Relaxed structures: K2SeBr6

In K2SeBr6 at 2 GPa, every Se atom was replaced by Sn, Te or Pt. Each began in the structure of K2SeBr6, and the atoms and the lattice relaxed at 2 GPa within its symmetry.

K2SeBr6 (Fm-3m), at 2 GPa, relaxed in LDA (VASP):
{"group": "Fm-3m", "cell": {"a": 9.864}, "sites": [["Br", "24e", 0, 0, 0.2557], ["K", "8c", 0.25, 0.25, 0.25], ["Se", "4a", 0, 0, 0]]}

K2SeBr6 (Fm-3m), at 2 GPa, relaxed in PBE (GPAW):
{"group": "Fm-3m", "cell": {"a": 10.269}, "sites": [["Br", "24e", 0, 0, 0.2507], ["K", "8c", 0.25, 0.25, 0.25], ["Se", "4a", 0, 0, 0]]}

K2SnBr6 (Fm-3m), at 2 GPa, relaxed in LDA (VASP):
{"group": "Fm-3m", "cell": {"a": 10.008}, "sites": [["Br", "24e", 0, 0, 0.2566], ["K", "8c", 0.25, 0.25, 0.25], ["Sn", "4a", 0, 0, 0]]}

K2SnBr6 (Fm-3m), at 2 GPa, relaxed in PBE (GPAW):
{"group": "Fm-3m", "cell": {"a": 10.401}, "sites": [["Br", "24e", 0, 0, 0.2515], ["K", "8c", 0.25, 0.25, 0.25], ["Sn", "4a", 0, 0, 0]]}

K2TeBr6 (Fm-3m), at 2 GPa, relaxed in LDA (VASP):
{"group": "Fm-3m", "cell": {"a": 10.109}, "sites": [["Br", "24e", 0, 0, 0.2622], ["K", "8c", 0.25, 0.25, 0.25], ["Te", "4a", 0, 0, 0]]}

K2TeBr6 (Fm-3m), at 2 GPa, relaxed in PBE (GPAW):
{"group": "Fm-3m", "cell": {"a": 10.499}, "sites": [["Br", "24e", 0, 0, 0.2567], ["K", "8c", 0.25, 0.25, 0.25], ["Te", "4a", 0, 0, 0]]}

K2PtBr6 (Fm-3m), at 2 GPa, relaxed in LDA (VASP):
{"group": "Fm-3m", "cell": {"a": 9.771}, "sites": [["Br", "24e", 0, 0, 0.2497], ["K", "8c", 0.25, 0.25, 0.25], ["Pt", "4a", 0, 0, 0]]}

K2PtBr6 (Fm-3m), at 2 GPa, relaxed in PBE (GPAW):
{"group": "Fm-3m", "cell": {"a": 10.168}, "sites": [["Br", "24e", 0, 0, 0.2447], ["K", "8c", 0.25, 0.25, 0.25], ["Pt", "4a", 0, 0, 0]]}
